Computed properties of Ag2Ta2Se5S (Cm)

Ag2Ta2Se5S was modelled from AgTaS3 (Cmcm) by replacing 83.3% of the S by Se in an ordered pattern.

We optimised the atoms and lattice with plane-wave r2SCAN in VASP, keeping the symmetry. For comparison we relaxed it with PBEsol (VASP) and the machine-learned potential PET-OMAD-S.

Computing times, on virtual CPUs of a shared AMD EPYC server
Method | k-points | One run
r2SCAN (VASP) | 9×9×4 | not given
r2SCAN (GPAW) | 9×9×4 | 8.4 min on 8 CPUs
PBEsol (VASP) | 9×9×4 | not given
MS-PBEl (VASP) | 9×9×4 | not given
PET-OMAD-S | n/a | under 1 s on 1 CPU
One run is the wall time to compute the 10-atom cell from scratch, at fixed geometry with those k-points, plus any analysis of its bands, orbitals and charges, which differs between methods.

The formation energy's elemental references include the S8 molecule. The density of states is a broadened average over interpolated bands, and can be 20% or more from the value at the Fermi level itself.

The crystal is monoclinic (Cm). Its primitive cell in JSON:
{"lattice_angstrom": [[-3.5161, 0.0, 0.0], [-1.7581, 7.3623, -0.0226], [0.0, 0.0247, -8.1102]], "species": ["Se", "Se", "Se", "Se", "Se", "S", "Ag", "Ag", "Ta", "Ta"], "fractional": [[0.1034, 0.7931, 0.7495], [0.8989, 0.2021, 0.2453], [0.6753, 0.6494, 0.4358], [0.3331, 0.3339, 0.576], [0.6684, 0.6632, 0.0742], [0.3201, 0.3598, 0.9342], [0.9917, 0.0167, 0.984], [0.0049, 0.9903, 0.4917], [0.7403, 0.5194, 0.7595], [0.2639, 0.4722, 0.2499]]}

Property | Method and value
Formation energy (eV/atom) | r2SCAN gives −0.632, PBEsol gives −0.563, PET-OMAD-S gives −0.560
Volume per atom (Å³) | r2SCAN gives 20.99, PBEsol gives 20.17, PET-OMAD-S gives 20.12
Density of states within 0.4 eV of E_F (states/eV per atom) | r2SCAN gives 0.06, PBEsol gives 0.12

It has no band gap in r2SCAN, and the states at the Fermi level are mainly Ta d and Se p.

At 0 K, PET-OMAD-S finds a vibration that is very soft or unstable. Its r2SCAN energy of mixing from AgTaS3 and AgTaSe3 in the Cmcm structure is +6 meV/atom.